Monoclinic Eu2FeO3 from first principles

The starting structure is that of Ba2MnO3 (Cc), with Ba replaced by Eu, and Mn replaced by Fe.

VASP relaxed the atoms and the lattice in PBE+U, with PBE PAW potentials (O, Fe_pv, Eu), a 520 eV cutoff, Gaussian smearing of 0.05 eV, U = 5.3 eV on Fe d, U = 6 eV on Eu f and 5×5×2 k-points along the computed cell's own vectors. The spins are collinear and spin–orbit coupling is left out, so no moment has an orbital part. An atom's moment is the part within a sphere round it, so the atoms' moments needn't add up to the cell's. In a test, such moments on V to Ni lay typically 0.2 to 0.4 μB from measured ordered moments.

Computing times, on virtual CPUs of a shared server
Method | k-points | Work | Runs | Total CPU time
PBE+U (VASP) | 5×5×2 | 1 cell of 24 atoms, relaxed | 6 | 80 h
A total includes any relaxation, mostly from another method's geometry, and further runs for band edges, spin states, other properties or references, whose cells and meshes can differ.

The PBE+U formation energy is against the pure elements, each relaxed by the same method but with no U on Fe. It includes the fitted corrections of Wang et al. (2021) that the Materials Project uses: −0.687 eV for each O and −2.256 eV for each Fe. In a test on known compounds, such values lay typically 0.05 eV per atom from measured enthalpies, and over 0.18 in one case of ten. It doesn't show whether the crystal is stable against other compounds.

The crystal is monoclinic, C2/c (No. 15), with a = 5.429 Å, b = 11.171 Å, c = 12.478 Å, β = 96.7°. These and the sites are of the conventional cell, and the computed one has 24 atoms.

Element | Site | Position | Spin moment in PBE+U (μB)
O | 8f | 0.2488, 0.0976, 0.0303 | 0.00
O | 8f | 0.1843, 0.3209, 0.3792 | −0.01
O | 4e | 0, 0.6200, 1/4 | 0.05
O | 4e | 0, 0.0278, 3/4 | 0.05
Fe | 8f | 0.2867, 0.0064, 0.6648 | 3.67
Eu | 8f | 0.2743, 0.2950, 0.1436 | 6.74
Eu | 8f | 0.2389, 0.1070, 0.4264 | 6.74

Property | Method and value
Net spin moment of the 24-atom cell | PBE+U gives 72.00 μB
Formation energy | PBE+U gives −2.490 eV/atom
Volume | PBE+U gives 15.66 Å³ per atom

In PBE+U the state given has parallel spins, and a gap at the computed k-points. Its spins started with sizes of 5 μB on Fe and 7 μB on Eu. The crystal was relaxed from a start with parallel spins. No other order was tried, so the true one is left open. The relaxation kept the symmetry of the atoms and their starting spins. Any distortions of under 0.02 Å were then averaged out. The crystal started in the space group Cc and ended in C2/c.